Computed properties of Sn2H4O2SSe (Pc)

This crystal was modelled from C2H4O2SSe (Pc) by replacing C by Ge, then replacing Ge by Sn.

Method
r2SCAN+rVV10: meta-GGA DFT (our DFT code), gave the structure
HSE06: hybrid DFT (our DFT code), at the r2SCAN+rVV10 geometry
rVV10: plane-wave DFT (our DFT code), relaxed for itself

Computing times, on virtual CPUs of a shared AMD EPYC server
Method | k-points | One run
r2SCAN+rVV10 (our DFT code) | 4×4×3 | 59 s on 2 CPUs
rVV10 (our DFT code) | 4×4×3 | 91 s on 1 CPU
r2SCAN (our DFT code) | 4×4×3 | 73 s on 1 CPU
mBEEF (VASP) | 4×4×3 | not given
HSE06 (our DFT code) | 2×2×2 | 74 s on 1 CPU
DSH (our DFT code) | 2×2×2 | 1.9 min on 1 CPU
HSE06+BSE (VASP) | 5×4×3 | not given
One run is the wall time to compute the 20-atom cell from scratch, at fixed geometry with those k-points, plus any analysis of its bands, orbitals and charges, which differs between methods. One run of DSH (our DFT code) leaves out the run for its permittivity. The time of a method with +BSE in its name includes its semilocal bands and screening, but not the run whose gap it borrows.

The formation energy's elemental references include the S8 molecule.

Structure
The crystal is monoclinic (Pc). Its primitive cell in extended XYZ format, in Å:
20
Lattice="5.9203 0 0.507 0 6.3656 0 -3.6655 0 8.2359" pbc="T T T"
H -1.276 3.799 4.414
H 0.557 2.567 0.296
H 4.427 2.212 2.361
H 2.595 4.154 6.479
H -1.856 5.576 8.106
H -0.023 0.789 3.988
H 1.833 1.399 1.994
H 0 4.966 6.112
Sn 3.844 3.338 3.493
Sn 2.012 3.027 7.611
Sn 1.825 6.151 1.478
Sn -0.008 0.214 5.596
O -0.397 0.035 1.44
O -2.23 6.33 5.558
O 0.936 4.705 8.582
O 2.769 1.66 4.464
S 4.415 5.37 1.72
S 2.583 0.995 5.838
Se 1.485 4.276 3.192
Se -0.348 2.09 7.31

Properties
Property | Method and value
Band gap (eV) | r2SCAN+rVV10 gives 2.40, HSE06 gives 3.05, rVV10 gives 1.67
Formation energy (eV/atom) | r2SCAN+rVV10 gives −0.282, rVV10 gives −0.247
Volume per atom (Å³) | r2SCAN+rVV10 gives 16.11, rVV10 gives 16.52
Harmonic-mean electron mass (m_e) | r2SCAN+rVV10 gives 0.850

In r2SCAN+rVV10 the gap is indirect; the valence edge is mainly O p and S p. The hybrid DSH in our DFT code disagrees on the band gap, giving 3.98 eV. Excitons were added by the Bethe-Salpeter equation (HSE06+BSE, in VASP), on r2SCAN bands moved rigidly to the gap of HSE06. In tests, such excitons' binding energies lay 10 to 90% above those of published calculations. The ions are held still. In a polar crystal their screening weakens the real binding, at times severalfold if it is well under 1 eV. The equation's k-mesh and limited bands can put its refractive index 5% off, or 10% near the absorption edge. HSE06's gap is often 1 to 3 eV too narrow in a wide-gap crystal, and about 1 eV in a thin film, which puts the excitons too low by as much, and an index up to 15% too high. In HSE06+BSE, the lowest direct exciton's binding energy is 0.57 eV and the mean refractive index at 589 nm is 2.42. The binding energy counts from the smallest direct gap, and that exciton is dark or weak.